Crystal record: CoTeO4 (P21/c)

The starting structure is Materials Project mp-1226075.

VASP relaxed the atoms and the lattice in PBE+U, with PBE PAW potentials (O, Co, Te), a 520 eV cutoff, Gaussian smearing of 0.05 eV, U = 3.32 eV on Co d and 5×5×5 k-points along the computed cell's own vectors. r2SCAN was run once at that geometry, with no U, from the same starting spins. The spins are collinear and spin–orbit coupling is left out, so no moment has an orbital part. An atom's moment is the part within a sphere round it, so the atoms' moments needn't add up to the cell's. In a test, such moments on V to Ni lay typically 0.2 to 0.4 μB from measured ordered moments. In a test, a search of spin orders like the one below ended with antiparallel spins for three in four known antiferromagnets, and with parallel ones for seven in eight ferromagnets.

Computing times, on virtual CPUs of a shared Intel Xeon server
Method | k-points | Work | Runs | Total CPU time
PBE+U (VASP) | 5×5×5 | 1 cell of 12 atoms, relaxed | 8 | 4.9 h
r2SCAN (VASP) | 5×5×5 | 1 cell of 12 atoms, fixed geometry | 1 | 38 min
A total includes any relaxation, mostly from another method's geometry, and further runs for band edges, spin states, other properties or references, whose cells and meshes can differ.

The PBE+U formation energy is against the pure elements, each relaxed by the same method but with no U on Co. It includes the fitted corrections of Wang et al. (2021) that the Materials Project uses: −0.687 eV for each O and −1.638 eV for each Co. In a test on known compounds, such values lay typically 0.05 eV per atom from measured enthalpies, and over 0.18 in one case of ten. It doesn't show whether the crystal is stable against other compounds.

Property | Method and value
Net spin moment of the 12-atom cell | PBE+U gives 0.00 μB, r2SCAN gives 0.00 μB
Formation energy | PBE+U gives −1.460 eV/atom
Volume | PBE+U gives 11.59 Å³ per atom

In PBE+U the state given has antiparallel spins that cancel, and a gap at the computed k-points. Its spins started with sizes of 4 μB on Co. The crystal was first relaxed from a start with parallel spins, and two other patterns of signs were then tried at that geometry. The lower lay 12 meV per atom of Co below the first state, so it was relaxed in its turn and is the one given. The first had parallel spins, with a net moment of 6.00 μB for this cell. An order that wasn't tried may lie lower. The relaxation kept the symmetry of the atoms and their starting spins. Any distortions of under 0.02 Å were then averaged out.

The crystal is monoclinic (P21/c). Its 12-atom cell in extended XYZ format, in Å:
12
Lattice="5.6446 0 -0.0181 0 4.7372 0 -2.1809 0 5.209" pbc="T T T"
O -0.904 0.85 4.484
O 0.186 1.518 1.88
O 3.277 3.219 3.311
O 4.368 3.887 0.706
O 1.613 3.4 0.885
O 0.522 3.706 3.489
O 2.941 1.031 1.702
O 1.851 1.338 4.306
Co -1.09 0 2.605
Co 0 2.369 0
Te 1.732 2.369 2.595
Te 2.822 0 -0.009

Spin moments in μB, in the same order of atoms:
PBE+U: 0.01 −0.01 −0.01 0.01 −0.02 0.02 0.02 −0.02 2.72 −2.72 0.01 −0.01
r2SCAN: 0.00 0.00 0.00 0.00 −0.03 0.03 0.03 −0.03 2.69 −2.69 0.01 −0.01